Relaxed structures: Fe3NiSi

Biaxial strain was applied to Fe3NiSi in the (001) plane. Positive strain is tensile. Indices refer to the conventional cell of the ordered crystal (P213). The atoms and the rest of the lattice relaxed, so that the only stress is the imposed one.

Fe3NiSi (P213), spin-polarized, relaxed in PBEsol (VASP):
{"group": "P2_13", "cell": {"a": 6.014}, "sites": [["Fe", "12b", 0.0465, 0.8763, 0.7049], ["Ni", "4a", 0.1863, 0.8137, 0.3137], ["Si", "4a", 0.0628, 0.0628, 0.0628]]}

Fe3NiSi (P213), +1.2% biaxial strain in the (001) plane, spin-polarized, relaxed in PBEsol (VASP):
{"group": "P2_12_12_1", "cell": {"a": 5.949, "b": 6.086, "c": 6.086}, "sites": [["Fe", "4a", 0.0463, 0.8783, 0.7041], ["Fe", "4a", 0.1233, 0.2047, 0.4542], ["Fe", "4a", 0.2063, 0.4525, 0.1258], ["Ni", "4a", 0.186, 0.8132, 0.3144], ["Si", "4a", 0.0634, 0.0614, 0.0637]]}

Fe3NiSi (P213), +2.4% biaxial strain in the (001) plane, spin-polarized, relaxed in PBEsol (VASP):
{"group": "P2_12_12_1", "cell": {"a": 5.889, "b": 6.158, "c": 6.158}, "sites": [["Fe", "4a", 0.0467, 0.8795, 0.7038], ["Fe", "4a", 0.1226, 0.2044, 0.455], ["Fe", "4a", 0.2074, 0.4518, 0.1274], ["Ni", "4a", 0.1861, 0.8128, 0.3153], ["Si", "4a", 0.0637, 0.0601, 0.0648]]}

Fe3NiSi (P213), +3.6% biaxial strain in the (001) plane, spin-polarized, relaxed in PBEsol (VASP):
{"group": "P2_12_12_1", "cell": {"a": 5.83, "b": 6.23, "c": 6.23}, "sites": [["Fe", "4a", 0.0474, 0.8801, 0.7039], ["Fe", "4a", 0.1214, 0.2039, 0.4561], ["Fe", "4a", 0.2085, 0.4511, 0.1288], ["Ni", "4a", 0.1865, 0.8126, 0.3164], ["Si", "4a", 0.0637, 0.0585, 0.0662]]}

Fe3NiSi (P213), +3.6% biaxial strain in the (001) plane, other dimensions held, spin-polarized, relaxed in PBEsol (VASP):
{"group": "P2_12_12_1", "cell": {"a": 6.014, "b": 6.23, "c": 6.23}, "sites": [["Fe", "4a", 0.0466, 0.8796, 0.7047], ["Fe", "4a", 0.1231, 0.2057, 0.4542], ["Fe", "4a", 0.2071, 0.4529, 0.125], ["Ni", "4a", 0.1854, 0.8141, 0.3158], ["Si", "4a", 0.0643, 0.0616, 0.0653]]}
